Relaxed structures: RuCuAl

One point defect at a time was put into RuCuAl: Ru-on-Al antisite; Cu vacancy. The perfect cell has 24 atoms. Its lattice was held, and the atoms relaxed.

RuCuAl (Fmmm), relaxed in PBE (VASP):
{"group": "Fmmm", "cell": {"a": 4.692, "b": 7.691, "c": 9.128}, "sites": [["Al", "8i", 0, 0, 0.1404], ["Cu", "8f", 0.25, 0.25, 0.25], ["Ru", "8h", 0, 0.1536, 0.5]]}

A neutral Ru-on-Al antisite in RuCuAl (Fmmm), 24-atom cell, relaxed in PBE (VASP):
{"group": "Imm2", "cell": {"a": 7.691, "b": 9.384, "c": 9.128}, "sites": [["Al", "2a", 0, 0, 0.5671], ["Al", "2b", 0, 0.5, 0.3104], ["Al", "2b", 0, 0.5, 0.5925], ["Al", "4d", 0, 0.2405, 0.1975], ["Al", "4d", 0, 0.2418, 0.9137], ["Cu", "8e", 0.1996, 0.3746, 0.7569], ["Cu", "8e", 0.2072, 0.1247, 0.7431], ["Ru", "2a", 0, 0, 0.2996], ["Ru", "4c", 0.1551, 0.5, 0.02], ["Ru", "4c", 0.1654, 0, 0.0236], ["Ru", "8e", 0.1603, 0.2608, 0.4802]]}

A neutral Cu vacancy in RuCuAl (Fmmm), 24-atom cell, relaxed in PBE (VASP):
{"group": "I222", "cell": {"a": 7.691, "b": 9.128, "c": 9.384}, "sites": [["Al", "8k", 0.2377, 0.3956, 0.8873], ["Al", "8k", 0.2472, 0.3877, 0.3721], ["Cu", "2a", 0, 0, 0], ["Cu", "2b", 0, 0.5, 0.5], ["Cu", "2c", 0, 0, 0.5], ["Cu", "4i", 0, 0, 0.2513], ["Cu", "4j", 0, 0.5, 0.2414], ["Ru", "8k", 0.0921, 0.251, 0.1243], ["Ru", "8k", 0.0996, 0.2508, 0.6257]]}
